Trigonal Hf2Pd3Si4 from first principles

This crystal was derived from Ti2Ni3Si4 (P-3m1; itself made from NiSi2 by substitution) by replacing Ti by Hf, then replacing Ni by Pd.

We optimised the atoms and lattice with plane-wave r2SCAN in VASP, keeping the symmetry. For comparison we relaxed it with PBEsol (VASP), the machine-learned potential PET-OMat-S and N12 (VASP).

Computing times, on virtual CPUs of a shared Intel Xeon server
Method | k-points | One run
r2SCAN (VASP) | 10×10×3 | 3.8 min on 2 CPUs
PBEsol (VASP) | 10×10×3 | 98 s on 1 CPU
N12 (VASP) | 10×10×3 | 1.7 min on 1 CPU
PET-OMat-S | n/a | under 1 s on 1 CPU
One run is the wall time to compute the 9-atom cell from scratch, at fixed geometry with those k-points, plus any analysis of its bands, orbitals and charges, which differs between methods.

A machine-learned potential finds that this structure, once disturbed, distorts and gains at least 6 meV per atom. Optical values are for the mean permittivity over polarisations, from direct transitions, broadened by 0.1 eV or more, and lack excitons, local fields and phonons. They have a k-mesh of their own (14×14×4), which can leave them a few per cent off. Free electrons have Gaussian fillings of 0.2 eV here, and an assumed damping of 0.1 eV. In tests on known metals, the reflectance of orange or red light was typically 5 points off, but up to 30 in coloured ones such as copper and gold. In tests on known crystals, the index and extinction at 193 nm were typically 0.1 off, and at times 0.6. N12 is a nonseparable gradient functional of the Minnesota family, fitted to molecules and solids. The density of states is a broadened average over interpolated bands, and can be 20% or more from the value at the Fermi level itself.

Property | r2SCAN | PBEsol | PET-OMat-S | N12
Formation energy (eV/atom) | −0.288 | −0.360 | −0.283 | −0.311
Volume per atom (Å³) | 17.88 | 17.59 | 18.10 | 17.30
Reflectance at 589 nm (%) | 49.6 | 52.3 | n/a | 52.3
Refractive index at 589 nm | 3.76 | 3.80 | n/a | 3.75
Extinction coefficient at 193 nm | 1.98 | 2.20 | n/a | 2.10
Density of states at E_F (states/eV per atom) | 0.40 | 0.44 | n/a | 0.46

It has no band gap in r2SCAN, and the states at the Fermi level are mainly Hf d and Pd d.

At 0 K, PET-OMat-S finds it unstable against strain.

The crystal is trigonal (P-3m1). Its primitive cell in POSCAR format:
Hf2Pd3Si4
1.0
4.2316 0 0
-2.1158 3.6646 0
0 0 10.3779
Si Hf Pd
4 2 3
Direct
0 0 0.7465
0.3333 0.6667 0.5683
0.6667 0.3333 0.4317
0 0 0.2535
0.3333 0.6667 0.1018
0.6667 0.3333 0.8982
0.3333 0.6667 0.8015
0 0 0.5
0.6667 0.3333 0.1985